Relaxed structures: ScGaAl2N4

In ScGaAl2N4, every Sc atom was replaced by Y or In. Each began in the structure of ScGaAl2N4, and the atoms and the lattice relaxed within its symmetry.

ScGaAl2N4 (Cm), relaxed in r2SCAN (VASP):
{"group": "Cm", "cell": {"a": 11.768, "b": 3.223, "c": 5.582, "beta": 118.28}, "sites": [["Al", "2a", 0.0019, 0, 0.3387], ["Al", "2a", 0.4965, 0, 0.8252], ["Ga", "2a", 0.249, 0.5, 0.4136], ["N", "2a", 0.0505, 0, 0.7194], ["N", "2a", 0.0542, 0.5, 0.2185], ["N", "2a", 0.3136, 0, 0.6328], ["N", "2a", 0.3214, 0.5, 0.1687], ["Sc", "2a", 0.253, 0, 0.923]]}

YGaAl2N4 (Cm), relaxed in r2SCAN (VASP):
{"group": "Cm", "cell": {"a": 12.05, "b": 3.288, "c": 5.68, "beta": 117.36}, "sites": [["Al", "2a", 0.0037, 0, 0.3407], ["Al", "2a", 0.4911, 0, 0.8158], ["Ga", "2a", 0.2517, 0.5, 0.4151], ["N", "2a", 0.0419, 0, 0.7124], ["N", "2a", 0.0568, 0.5, 0.2181], ["N", "2a", 0.3137, 0, 0.6226], ["N", "2a", 0.3309, 0.5, 0.1887], ["Y", "2a", 0.2502, 0, 0.9266]]}

InGaAl2N4 (Cm), relaxed in r2SCAN (VASP):
{"group": "Cm", "cell": {"a": 11.911, "b": 3.223, "c": 5.604, "beta": 117.76}, "sites": [["Al", "2a", 0.0027, 0, 0.337], ["Al", "2a", 0.4948, 0, 0.8264], ["Ga", "2a", 0.2502, 0.5, 0.414], ["In", "2a", 0.2477, 0, 0.9175], ["N", "2a", 0.0454, 0, 0.7143], ["N", "2a", 0.0579, 0.5, 0.2213], ["N", "2a", 0.3152, 0, 0.6306], ["N", "2a", 0.3261, 0.5, 0.1789]]}

YGaAl2N4 (Cm), held on the lattice of ScGaAl2N4, relaxed in r2SCAN (VASP):
{"group": "Cm", "cell": {"a": 11.768, "b": 3.223, "c": 5.582, "beta": 118.28}, "sites": [["Al", "2a", 0.0056, 0, 0.3434], ["Al", "2a", 0.4919, 0, 0.8173], ["Ga", "2a", 0.2492, 0.5, 0.4114], ["N", "2a", 0.0425, 0, 0.7152], ["N", "2a", 0.0547, 0.5, 0.2159], ["N", "2a", 0.3122, 0, 0.6179], ["N", "2a", 0.3312, 0.5, 0.1924], ["Y", "2a", 0.2527, 0, 0.9265]]}

YGaAl2N4 (Cm), held on the lattice of ScGaAl2N4, relaxed in PBEsol (VASP):
{"group": "Cm", "cell": {"a": 11.739, "b": 3.22, "c": 5.584, "beta": 118.4}, "sites": [["Al", "2a", 0.0063, 0, 0.6688], ["Al", "2a", 0.4922, 0, 0.1667], ["Ga", "2a", 0.2486, 0.5, 0.0863], ["N", "2a", 0.0433, 0, 0.3706], ["N", "2a", 0.0545, 0.5, 0.8938], ["N", "2a", 0.3112, 0, 0.0055], ["N", "2a", 0.3305, 0.5, 0.4686], ["Y", "2a", 0.2533, 0, 0.5798]]}
